Relaxed structures: AlBN2

Hydrostatic pressure was applied to AlBN2. The atoms and the lattice relaxed at each pressure.

AlBN2 (P-3m1), at 1.5 GPa, relaxed in PBE+D3(BJ) (VASP):
{"group": "P-3m1", "cell": {"a": 2.862, "c": 13.085}, "sites": [["Al", "2c", 0, 0, 0.1285], ["B", "2c", 0, 0, 0.3779], ["N", "2d", "1/3", "2/3", 0.378], ["N", "2d", "1/3", "2/3", 0.8711]]}

AlBN2 (P-3m1), at 3 GPa, relaxed in PBE+D3(BJ) (VASP):
{"group": "P-3m1", "cell": {"a": 2.857, "c": 12.672}, "sites": [["Al", "2c", 0, 0, 0.1296], ["B", "2c", 0, 0, 0.3788], ["N", "2d", "1/3", "2/3", 0.3788], ["N", "2d", "1/3", "2/3", 0.8703]]}

AlBN2 (P-3m1), at 4.5 GPa, relaxed in PBE+D3(BJ) (VASP):
{"group": "P-3m1", "cell": {"a": 2.852, "c": 12.354}, "sites": [["Al", "2c", 0, 0, 0.1304], ["B", "2c", 0, 0, 0.3793], ["N", "2d", "1/3", "2/3", 0.3793], ["N", "2d", "1/3", "2/3", 0.8704]]}

AlBN2 (P-3m1), at 6 GPa, relaxed in PBE+D3(BJ) (VASP):
{"group": "P-3m1", "cell": {"a": 2.848, "c": 12.098}, "sites": [["Al", "2c", 0, 0, 0.1311], ["B", "2c", 0, 0, 0.3797], ["N", "2d", "1/3", "2/3", 0.3797], ["N", "2d", "1/3", "2/3", 0.8707]]}
